Relaxed structures: CsInBr3

One point defect at a time was put into CsInBr3: Br vacancy; Cs vacancy; In interstitial. The perfect cell has 30 atoms. Its lattice was held, and the atoms relaxed.

CsInBr3 (R-3), relaxed in r2SCAN:
{"group": "R-3", "cell": {"a": 8.216, "c": 19.638}, "sites": [["Br", "18f", 0.0247, 0.4758, 0.7459], ["Cs", "6c", 0, 0, 0.2495], ["In", "3a", 0, 0, 0], ["In", "3b", 0, 0, 0.5]]}

A neutral Br vacancy in CsInBr3 (R-3), 30-atom cell, relaxed in r2SCAN:
29
Lattice="4.1079 -7.1152 0 8.2159 0 0 0 0 19.6377" pbc="T T T"
In 8.177 -0.025 0.012
Br 3.731 -4.868 1.399
Cs 8.09 -4.796 1.464
Br 6.291 -1.312 1.511
Br 1.924 -0.836 1.642
In 3.886 -2.519 3.481
Br 9.608 -3.697 4.719
Cs 7.843 -0.2 4.758
Br 5.58 -4.107 5.253
Br 3.847 -0.239 5.285
In 7.987 -4.849 6.639
Br 10.276 -5.645 8.246
Br 7.961 -2.427 8.219
Cs 4.177 -2.408 8.306
In 4.236 -7.006 9.569
Br 2.431 -1.31 11.395
Br 4.702 -4.416 11.515
Cs 8.532 -4.541 11.578
Br 6.318 -0.854 11.586
In 4.341 -2.238 13.033
Br 4.028 -0.018 14.531
Br 2.476 -3.535 14.558
Cs 4.281 -6.993 14.706
Br 6.29 -3.082 14.69
In 8.307 -4.698 16.356
Br 10.345 -6.336 17.936
Cs 4.143 -2.385 18.016
Br 5.939 -5.858 18.059
Br 8.528 -2.263 18.158

A neutral Br vacancy in CsInBr3 (R-3), 30-atom cell, relaxed in PBEsol:
29
Lattice="4.0572 -7.0272 0 8.1143 0 0 0 0 19.2901" pbc="T T T"
In 8.091 -0.052 0.035
Cs 8.015 -4.764 1.352
Br 2.051 -0.957 1.485
Br 3.823 -4.881 1.563
Br 6.25 -1.42 1.562
In 3.806 -2.51 3.403
Br 9.432 -3.595 4.527
Cs 7.794 -0.183 4.677
Br 3.742 -0.212 5.129
Br 5.421 -3.981 5.319
In 7.894 -4.744 6.48
Br 10.05 -5.741 8.059
Br 7.912 -2.379 8.071
Cs 4.238 -2.123 8.215
In 4.2 -6.878 9.472
Br 4.618 -4.323 11.131
Br 2.364 -1.159 11.208
Cs 8.423 -4.467 11.351
Br 6.255 -0.759 11.416
In 4.266 -2.235 12.79
Br 2.422 -3.611 14.282
Br 6.259 -3.188 14.347
Br 3.984 -0.098 14.418
Cs 4.197 -6.964 14.513
In 8.192 -4.667 16.051
Br 5.836 -5.7 17.689
Cs 4.093 -2.353 17.702
Br 8.356 -2.211 17.717
Br 10.136 -6.15 17.76

A neutral Cs vacancy in CsInBr3 (R-3), 30-atom cell, relaxed in r2SCAN:
29
Lattice="4.1079 -7.1152 0 8.2159 0 0 0 0 19.6377" pbc="T T T"
Br 4.091 -4.825 1.268
Br 6.241 -1.16 1.268
Br 1.992 -1.13 1.268
Cs 8.216 -4.743 1.985
In 4.108 -2.372 3.401
Br 8.236 -6.988 5.202
Br 6.262 -3.639 5.202
Br 10.15 -3.604 5.202
In 8.216 -4.743 6.62
Cs 4.108 -2.372 8.154
Br 6.326 -5.857 8.408
Br 10.125 -5.824 8.408
Br 8.197 -2.55 8.408
In 0 0 9.671
Cs 8.216 -4.743 11.531
Br 4.125 -4.641 11.527
Br 2.134 -1.252 11.527
Br 6.064 -1.222 11.527
In 4.108 -2.372 13.053
Br 2.158 -3.516 14.649
Br 6.074 -3.488 14.649
Br 4.092 -0.11 14.649
Cs 0 0 14.635
In 8.216 -4.743 16.375
Br 6.035 -5.984 17.803
Br 10.38 -6.012 17.803
Br 8.232 -2.234 17.803
Cs 4.108 -2.372 17.939
In 0 0 19.57

A neutral Cs vacancy in CsInBr3 (R-3), 30-atom cell, relaxed in PBEsol:
29
Lattice="4.0572 -7.0272 0 8.1143 0 0 0 0 19.2901" pbc="T T T"
Br 4.034 -4.721 1.274
Br 6.129 -1.173 1.274
Br 2.009 -1.133 1.274
Cs 8.114 -4.685 2.006
In 4.057 -2.342 3.299
Br 8.126 -6.936 5.07
Br 6.159 -3.569 5.07
Br 10.058 -3.549 5.07
In 8.114 -4.685 6.482
Cs 4.057 -2.342 7.969
Br 6.228 -5.78 8.274
Br 10.006 -5.771 8.274
Br 8.109 -2.503 8.274
In 0 0 9.536
Cs 8.114 -4.685 11.312
Br 4.063 -4.624 11.302
Br 2.078 -1.207 11.302
Br 6.03 -1.196 11.302
In 4.057 -2.342 12.82
Br 2.095 -3.485 14.409
Br 6.028 -3.47 14.409
Br 4.048 -0.072 14.409
Cs 0 0 14.393
In 8.114 -4.685 16.077
Br 5.976 -5.901 17.478
Br 10.237 -5.929 17.478
Br 8.13 -2.225 17.478
Cs 4.057 -2.342 17.632
In 0 0 19.25

A neutral In interstitial in CsInBr3 (R-3), 30-atom cell, relaxed in r2SCAN:
31
Lattice="4.1079 -7.1152 0 8.2159 0 0 0 0 19.6377" pbc="T T T"
Br 2.442 -0.559 0.961
Br 4.107 -4.681 1.214
Cs 8.622 -4.444 1.599
Br 6.927 -1.191 1.875
In 4.012 -2.186 3.308
Cs 5.162 -6.558 4.011
Br 8.733 -6.681 4.576
Br 9.822 -2.907 5.197
Br 5.83 -3.413 5.308
In 7.275 -1.043 6.461
In 8.11 -4.844 6.675
Br 6.071 -6.536 7.78
Br 9.988 -5.903 8.493
Cs 3.702 -2.642 8.476
Br 7.481 -2.84 8.771
In 8.188 -0.061 9.935
Br 4.357 -4.652 11.624
Br 1.957 -1.649 11.676
Br 5.741 -1.028 11.688
Cs 8.145 -4.882 11.803
In 4.053 -2.462 13.195
Cs 8.085 -0.153 14.589
Br 2.317 -3.863 14.736
Br 6.144 -3.296 14.687
Br 3.71 -0.279 14.76
In 8.146 -4.845 16.474
Br 5.442 -5.806 17.543
Cs 4.023 -2.437 17.812
Br 8.315 -2.258 18.114
Br 10.002 -6.392 18.354
In 4.131 -7.064 19.522

A neutral In interstitial in CsInBr3 (R-3), 30-atom cell, relaxed in PBEsol:
31
Lattice="4.0572 -7.0272 0 8.1143 0 0 0 0 19.2901" pbc="T T T"
Br 2.459 -0.548 0.958
Br 4.041 -4.599 1.239
Cs 8.53 -4.393 1.593
Br 6.853 -1.217 1.902
In 3.967 -2.168 3.209
Cs 5.134 -6.499 3.944
Br 8.65 -6.622 4.496
Br 9.693 -2.872 5.032
Br 5.736 -3.384 5.203
In 7.168 -0.989 6.338
In 7.987 -4.758 6.541
Br 5.955 -6.506 7.597
Br 9.873 -5.839 8.337
Cs 3.63 -2.629 8.291
Br 7.351 -2.802 8.648
In 8.078 -0.074 9.757
Br 4.336 -4.611 11.385
Br 1.924 -1.612 11.433
Br 5.694 -0.94 11.494
Cs 8.058 -4.793 11.622
In 4.013 -2.428 12.956
Cs 8.001 -0.144 14.323
Br 2.272 -3.846 14.488
Br 6.104 -3.243 14.452
Br 3.632 -0.254 14.526
In 8.053 -4.788 16.193
Br 5.37 -5.699 17.224
Cs 3.959 -2.409 17.487
Br 8.238 -2.255 17.793
Br 9.843 -6.321 18.045
In 4.079 -6.983 19.2
